Relaxed structures: K2PdCl4

Biaxial strain was applied to K2PdCl4 in the (001) plane. Positive strain is tensile. The atoms and the rest of the lattice relaxed, so that the only stress is the imposed one.

K2PdCl4 (P4/mmm), relaxed in LDA (GPAW):
{"group": "P4/mmm", "cell": {"a": 6.774, "c": 3.913}, "sites": [["Cl", "4j", 0.2373, 0.2373, 0], ["K", "2e", 0, 0.5, 0.5], ["Pd", "1a", 0, 0, 0]]}

K2PdCl4 (P4/mmm), relaxed in SCAN (VASP):
{"group": "P4/mmm", "cell": {"a": 7.036, "c": 4.057}, "sites": [["Cl", "4j", 0.2321, 0.2321, 0], ["K", "2e", 0, 0.5, 0.5], ["Pd", "1a", 0, 0, 0]]}

K2PdCl4 (P4/mmm), -0.75% biaxial strain in the (001) plane, relaxed in r2SCAN (VASP):
{"group": "P4/mmm", "cell": {"a": 7.009, "c": 4.101}, "sites": [["Cl", "4j", 0.2336, 0.2336, 0], ["K", "2e", 0, 0.5, 0.5], ["Pd", "1a", 0, 0, 0]]}

K2PdCl4 (P4/mmm), -0.75% biaxial strain in the (001) plane, relaxed in PBEsol (VASP):
{"group": "P4/mmm", "cell": {"a": 6.932, "c": 4.114}, "sites": [["Cl", "4j", 0.2337, 0.2337, 0], ["K", "2e", 0, 0.5, 0.5], ["Pd", "1a", 0, 0, 0]]}

K2PdCl4 (P4/mmm), -0.75% biaxial strain in the (001) plane, relaxed in SCAN (VASP):
{"group": "P4/mmm", "cell": {"a": 6.982, "c": 4.078}, "sites": [["Cl", "4j", 0.2339, 0.2339, 0], ["K", "2e", 0, 0.5, 0.5], ["Pd", "1a", 0, 0, 0]]}

K2PdCl4 (P4/mmm), -0.75% biaxial strain in the (001) plane, relaxed in rev-vdW-DF2 (CP2K):
{"group": "P4/mmm", "cell": {"a": 6.959, "c": 4.101}, "sites": [["Cl", "4j", 0.2376, 0.2376, 0], ["K", "2e", 0, 0.5, 0.5], ["Pd", "1a", 0, 0, 0]]}

K2PdCl4 (P4/mmm), +0.75% biaxial strain in the (001) plane, relaxed in r2SCAN (VASP):
{"group": "P4/mmm", "cell": {"a": 7.115, "c": 4.061}, "sites": [["Cl", "4j", 0.2305, 0.2305, 0], ["K", "2e", 0, 0.5, 0.5], ["Pd", "1a", 0, 0, 0]]}

K2PdCl4 (P4/mmm), +0.75% biaxial strain in the (001) plane, relaxed in PBEsol (VASP):
{"group": "P4/mmm", "cell": {"a": 7.037, "c": 4.074}, "sites": [["Cl", "4j", 0.2305, 0.2305, 0], ["K", "2e", 0, 0.5, 0.5], ["Pd", "1a", 0, 0, 0]]}

K2PdCl4 (P4/mmm), +0.75% biaxial strain in the (001) plane, relaxed in SCAN (VASP):
{"group": "P4/mmm", "cell": {"a": 7.088, "c": 4.036}, "sites": [["Cl", "4j", 0.2306, 0.2306, 0], ["K", "2e", 0, 0.5, 0.5], ["Pd", "1a", 0, 0, 0]]}

K2PdCl4 (P4/mmm), +0.75% biaxial strain in the (001) plane, relaxed in rev-vdW-DF2 (CP2K):
{"group": "P4/mmm", "cell": {"a": 7.065, "c": 4.061}, "sites": [["Cl", "4j", 0.2345, 0.2345, 0], ["K", "2e", 0, 0.5, 0.5], ["Pd", "1a", 0, 0, 0]]}

K2PdCl4 (P4/mmm), +1.5% biaxial strain in the (001) plane, relaxed in r2SCAN (VASP):
{"group": "P4/mmm", "cell": {"a": 7.168, "c": 4.042}, "sites": [["Cl", "4j", 0.2289, 0.2289, 0], ["K", "2e", 0, 0.5, 0.5], ["Pd", "1a", 0, 0, 0]]}

K2PdCl4 (P4/mmm), +1.5% biaxial strain in the (001) plane, relaxed in PBEsol (VASP):
{"group": "P4/mmm", "cell": {"a": 7.089, "c": 4.055}, "sites": [["Cl", "4j", 0.2289, 0.2289, 0], ["K", "2e", 0, 0.5, 0.5], ["Pd", "1a", 0, 0, 0]]}

K2PdCl4 (P4/mmm), +1.5% biaxial strain in the (001) plane, relaxed in LDA (GPAW):
{"group": "P4/mmm", "cell": {"a": 6.875, "c": 3.867}, "sites": [["Cl", "4j", 0.2341, 0.2341, 0], ["K", "2e", 0, 0.5, 0.5], ["Pd", "1a", 0, 0, 0]]}

K2PdCl4 (P4/mmm), +1.5% biaxial strain in the (001) plane, relaxed in SCAN (VASP):
{"group": "P4/mmm", "cell": {"a": 7.14, "c": 4.015}, "sites": [["Cl", "4j", 0.229, 0.229, 0], ["K", "2e", 0, 0.5, 0.5], ["Pd", "1a", 0, 0, 0]]}

K2PdCl4 (P4/mmm), +1.5% biaxial strain in the (001) plane, relaxed in rev-vdW-DF2 (CP2K):
{"group": "P4/mmm", "cell": {"a": 7.117, "c": 4.042}, "sites": [["Cl", "4j", 0.2329, 0.2329, 0], ["K", "2e", 0, 0.5, 0.5], ["Pd", "1a", 0, 0, 0]]}

K2PdCl4 (P4/mmm), +1.5% biaxial strain in the (001) plane, other dimensions held, relaxed in r2SCAN (VASP):
{"group": "P4/mmm", "cell": {"a": 7.168, "c": 4.081}, "sites": [["Cl", "4j", 0.2289, 0.2289, 0], ["K", "2e", 0, 0.5, 0.5], ["Pd", "1a", 0, 0, 0]]}

K2PdCl4 (P4/mmm), +1.5% biaxial strain in the (001) plane, other dimensions held, relaxed in PBEsol (VASP):
{"group": "P4/mmm", "cell": {"a": 7.089, "c": 4.093}, "sites": [["Cl", "4j", 0.2289, 0.2289, 0], ["K", "2e", 0, 0.5, 0.5], ["Pd", "1a", 0, 0, 0]]}

K2PdCl4 (P4/mmm), +1.5% biaxial strain in the (001) plane, other dimensions held, relaxed in SCAN (VASP):
{"group": "P4/mmm", "cell": {"a": 7.14, "c": 4.057}, "sites": [["Cl", "4j", 0.229, 0.229, 0], ["K", "2e", 0, 0.5, 0.5], ["Pd", "1a", 0, 0, 0]]}

K2PdCl4 (P4/mmm), +1.5% biaxial strain in the (001) plane, other dimensions held, relaxed in rev-vdW-DF2 (CP2K):
{"group": "P4/mmm", "cell": {"a": 7.117, "c": 4.08}, "sites": [["Cl", "4j", 0.2329, 0.2329, 0], ["K", "2e", 0, 0.5, 0.5], ["Pd", "1a", 0, 0, 0]]}
